Relaxed structures: HfN

A uniaxial stress strained HfN along [111]. Positive strain is tensile. The atoms and the rest of the lattice relaxed, so that the only stress is the imposed one.

HfN (Fm-3m), relaxed in PBEsol+SOC (our DFT code):
{"group": "Fm-3m", "cell": {"a": 4.499}, "sites": [["Hf", "4a", 0, 0, 0], ["N", "4b", 0, 0, 0.5]]}

HfN (Fm-3m), relaxed in OFR2 (VASP):
{"group": "Fm-3m", "cell": {"a": 4.499}, "sites": [["Hf", "4a", 0, 0, 0], ["N", "4b", 0, 0, 0.5]]}

HfN (Fm-3m), relaxed in HISS+SOC (our DFT code):
{"group": "Fm-3m", "cell": {"a": 4.508}, "sites": [["Hf", "4a", 0, 0, 0], ["N", "4b", 0, 0, 0.5]]}

HfN (Fm-3m), -2.4% uniaxial strain along [111], relaxed in r2SCAN (our DFT code):
{"group": "R-3m", "cell": {"a": 3.223, "c": 7.65}, "sites": [["Hf", "3a", 0, 0, 0], ["N", "3b", 0, 0, 0.5]]}

HfN (Fm-3m), -2.4% uniaxial strain along [111], relaxed in PBEsol (VASP):
{"group": "R-3m", "cell": {"a": 3.199, "c": 7.591}, "sites": [["Hf", "3a", 0, 0, 0], ["N", "3b", 0, 0, 0.5]]}

HfN (Fm-3m), -2.4% uniaxial strain along [111], relaxed in PBEsol+SOC (our DFT code):
{"group": "R-3m", "cell": {"a": 3.205, "c": 7.606}, "sites": [["Hf", "3a", 0, 0, 0], ["N", "3b", 0, 0, 0.5]]}

HfN (Fm-3m), -2.4% uniaxial strain along [111], relaxed in OFR2 (VASP):
{"group": "R-3m", "cell": {"a": 3.205, "c": 7.606}, "sites": [["Hf", "3a", 0, 0, 0], ["N", "3b", 0, 0, 0.5]]}

HfN (Fm-3m), -2.4% uniaxial strain along [111], relaxed in LAK (VASP):
{"group": "R-3m", "cell": {"a": 3.237, "c": 7.689}, "sites": [["Hf", "3a", 0, 0, 0], ["N", "3b", 0, 0, 0.5]]}

HfN (Fm-3m), -2.4% uniaxial strain along [111], relaxed in HSE06 (our DFT code):
{"group": "R-3m", "cell": {"a": 3.221, "c": 7.643}, "sites": [["Hf", "3a", 0, 0, 0], ["N", "3b", 0, 0, 0.5]]}

HfN (Fm-3m), -2.4% uniaxial strain along [111], relaxed in HISS+SOC (our DFT code):
{"group": "R-3m", "cell": {"a": 3.21, "c": 7.621}, "sites": [["Hf", "3a", 0, 0, 0], ["N", "3b", 0, 0, 0.5]]}

HfN (Fm-3m), -1.2% uniaxial strain along [111], relaxed in PBEsol (VASP):
{"group": "R-3m", "cell": {"a": 3.187, "c": 7.684}, "sites": [["Hf", "3a", 0, 0, 0], ["N", "3b", 0, 0, 0.5]]}

HfN (Fm-3m), -1.2% uniaxial strain along [111], relaxed in PBEsol+SOC (our DFT code):
{"group": "R-3m", "cell": {"a": 3.193, "c": 7.7}, "sites": [["Hf", "3a", 0, 0, 0], ["N", "3b", 0, 0, 0.5]]}

HfN (Fm-3m), -1.2% uniaxial strain along [111], relaxed in OFR2 (VASP):
{"group": "R-3m", "cell": {"a": 3.193, "c": 7.699}, "sites": [["Hf", "3a", 0, 0, 0], ["N", "3b", 0, 0, 0.5]]}

HfN (Fm-3m), -1.2% uniaxial strain along [111], relaxed in LAK (VASP):
{"group": "R-3m", "cell": {"a": 3.225, "c": 7.783}, "sites": [["Hf", "3a", 0, 0, 0], ["N", "3b", 0, 0, 0.5]]}

HfN (Fm-3m), -1.2% uniaxial strain along [111], relaxed in HISS+SOC (our DFT code):
{"group": "R-3m", "cell": {"a": 3.199, "c": 7.715}, "sites": [["Hf", "3a", 0, 0, 0], ["N", "3b", 0, 0, 0.5]]}

HfN (Fm-3m), +1.2% uniaxial strain along [111], relaxed in PBEsol (VASP):
{"group": "R-3m", "cell": {"a": 3.164, "c": 7.871}, "sites": [["Hf", "3a", 0, 0, 0], ["N", "3b", 0, 0, 0.5]]}

HfN (Fm-3m), +1.2% uniaxial strain along [111], relaxed in PBEsol+SOC (our DFT code):
{"group": "R-3m", "cell": {"a": 3.17, "c": 7.887}, "sites": [["Hf", "3a", 0, 0, 0], ["N", "3b", 0, 0, 0.5]]}

HfN (Fm-3m), +1.2% uniaxial strain along [111], relaxed in OFR2 (VASP):
{"group": "R-3m", "cell": {"a": 3.17, "c": 7.886}, "sites": [["Hf", "3a", 0, 0, 0], ["N", "3b", 0, 0, 0.5]]}

HfN (Fm-3m), +1.2% uniaxial strain along [111], relaxed in LAK (VASP):
{"group": "R-3m", "cell": {"a": 3.202, "c": 7.972}, "sites": [["Hf", "3a", 0, 0, 0], ["N", "3b", 0, 0, 0.5]]}

HfN (Fm-3m), +1.2% uniaxial strain along [111], relaxed in HISS+SOC (our DFT code):
{"group": "R-3m", "cell": {"a": 3.176, "c": 7.902}, "sites": [["Hf", "3a", 0, 0, 0], ["N", "3b", 0, 0, 0.5]]}

HfN (Fm-3m), +2.4% uniaxial strain along [111], relaxed in PBEsol (VASP):
{"group": "R-3m", "cell": {"a": 3.152, "c": 7.964}, "sites": [["Hf", "3a", 0, 0, 0], ["N", "3b", 0, 0, 0.5]]}

HfN (Fm-3m), +2.4% uniaxial strain along [111], relaxed in PBEsol+SOC (our DFT code):
{"group": "R-3m", "cell": {"a": 3.159, "c": 7.98}, "sites": [["Hf", "3a", 0, 0, 0], ["N", "3b", 0, 0, 0.5]]}

HfN (Fm-3m), +2.4% uniaxial strain along [111], relaxed in OFR2 (VASP):
{"group": "R-3m", "cell": {"a": 3.158, "c": 7.98}, "sites": [["Hf", "3a", 0, 0, 0], ["N", "3b", 0, 0, 0.5]]}

HfN (Fm-3m), +2.4% uniaxial strain along [111], relaxed in LAK (VASP):
{"group": "R-3m", "cell": {"a": 3.19, "c": 8.067}, "sites": [["Hf", "3a", 0, 0, 0], ["N", "3b", 0, 0, 0.5]]}

HfN (Fm-3m), +2.4% uniaxial strain along [111], relaxed in HISS+SOC (our DFT code):
{"group": "R-3m", "cell": {"a": 3.164, "c": 7.996}, "sites": [["Hf", "3a", 0, 0, 0], ["N", "3b", 0, 0, 0.5]]}

HfN (Fm-3m), +2.4% uniaxial strain along [111], other dimensions held, relaxed in PBEsol (VASP):
{"group": "R-3m", "cell": {"a": 3.175, "c": 7.964}, "sites": [["Hf", "3a", 0, 0, 0], ["N", "3b", 0, 0, 0.5]]}

HfN (Fm-3m), +2.4% uniaxial strain along [111], other dimensions held, relaxed in PBEsol+SOC (our DFT code):
{"group": "R-3m", "cell": {"a": 3.182, "c": 7.98}, "sites": [["Hf", "3a", 0, 0, 0], ["N", "3b", 0, 0, 0.5]]}

HfN (Fm-3m), +2.4% uniaxial strain along [111], other dimensions held, relaxed in OFR2 (VASP):
{"group": "R-3m", "cell": {"a": 3.181, "c": 7.98}, "sites": [["Hf", "3a", 0, 0, 0], ["N", "3b", 0, 0, 0.5]]}

HfN (Fm-3m), +2.4% uniaxial strain along [111], other dimensions held, relaxed in LAK (VASP):
{"group": "R-3m", "cell": {"a": 3.216, "c": 8.067}, "sites": [["Hf", "3a", 0, 0, 0], ["N", "3b", 0, 0, 0.5]]}

HfN (Fm-3m), +2.4% uniaxial strain along [111], other dimensions held, relaxed in HISS+SOC (our DFT code):
{"group": "R-3m", "cell": {"a": 3.188, "c": 7.996}, "sites": [["Hf", "3a", 0, 0, 0], ["N", "3b", 0, 0, 0.5]]}
